Trigonal NaPdO6I from first principles

The starting structure is a calculated one from the Open Quantum Materials Database.

The geometry is from HSE06 (VASP, 520 eV cutoff) under symmetry constraints. Values from r2SCAN (VASP), the machine-learned potential MACE-MPA-0 and MS0 (VASP) follow a separate relaxation.

Computing times, on virtual CPUs of a shared Intel Xeon server
Method | k-points | One run
HSE06 (VASP) | 3×3×3 | not given
r2SCAN (VASP) | 6×6×5 | not given
TPSS (Quantum ESPRESSO) | 6×6×5 | 4.9 min on 8 CPUs
MS0 (VASP) | 6×6×5 | not given
r2SCANh (VASP) | 3×3×3 | not given
MACE-MPA-0 | n/a | under 1 s on 1 CPU
PBEsol+DMFT (w2dynamics) | 8×8×6 | not given
One run is the wall time to compute the 9-atom cell from scratch, at fixed geometry with those k-points, plus any analysis of its bands, orbitals and charges, which differs between methods. Semilocal runs correct the energies, forces and stresses of HSE06 (VASP) for a coarse k-mesh, and a single run's time leaves them out. DMFT's k-points and times are for primitive cells, which can have fewer atoms, and one run covers its bands and all the iterations of its loop.

The formation energy's elemental references include the I2 molecule. MS0 is the first meta-GGA “made simple”.

Property | Method and value
Formation energy (eV/atom) | HSE06 gives −0.630, r2SCAN gives −0.802, MACE-MPA-0 gives −0.812, MS0 gives −0.876
Bulk modulus (GPa) | MACE-MPA-0 gives 45
Shear modulus (GPa) | MACE-MPA-0 gives 28

At 0 K, PBEsol in the program Quantum ESPRESSO finds no imaginary vibration at the zone centre.

The crystal is trigonal, P312 (No. 149), with a = 5.098 Å, c = 5.217 Å. Its sites are O 6l (0.6401, 0.0156, 0.298); Na 1a (0, 0, 0); Pd 1d (1/3, 2/3, 1/2); I 1f (2/3, 1/3, 1/2). Na has 6 O at 2.44 Å; Pd has 6 O at 1.98 Å; I has 6 O at 1.88 Å.